Computed properties of NbSiO4 (I-4m2)

NbSiO4 was derived from NbO2 (P42/mnm) by relaxing it anew from the anatase structure, then replacing 50% of the Nb by W in an ordered pattern, then replacing W by Si.

VASP relaxed the cell in LDA, with PBE PAW potentials (O, Si, Nb_sv), a 520 eV cutoff, Gaussian smearing of 0.1 eV.

Computing times, on virtual CPUs of a shared server
Method | k-points | One run
LDA (VASP) | 14×14×14 | 2.5 min on 2 CPUs
SCAN (VASP) | 14×14×14 | 10 min on 2 CPUs
One run is the wall time to compute the 6-atom cell from scratch, at fixed geometry with those k-points, plus any analysis of its bands, orbitals and charges, which differs between methods.

The cell's proportions changed by 26% as it relaxed. The density of states is a broadened average over interpolated bands, and can be 20% or more from the value at the Fermi level itself.

data_NbSiO4
_symmetry_space_group_name_H-M 'I-4m2'
_symmetry_Int_Tables_number 119
_cell_length_a 3.635
_cell_length_b 3.635
_cell_length_c 9.717
_cell_angle_alpha 90
_cell_angle_beta 90
_cell_angle_gamma 90
loop_
_atom_site_label
_atom_site_fract_x
_atom_site_fract_y
_atom_site_fract_z
O1 0 0.5 0.0309
O2 0 0 0.1791
Si1 0 0 0
Nb1 0 0.5 0.25

Property | LDA
Formation energy (eV/atom) | −2.837
Volume per atom (Å³) | 10.70
Density of states at E_F (states/eV per atom) | 0.55

It has no band gap in LDA, and the states at the Fermi level are mainly Nb d. The machine-learned potential PET-OMat-S has no result, as it relaxes the parent to another structure.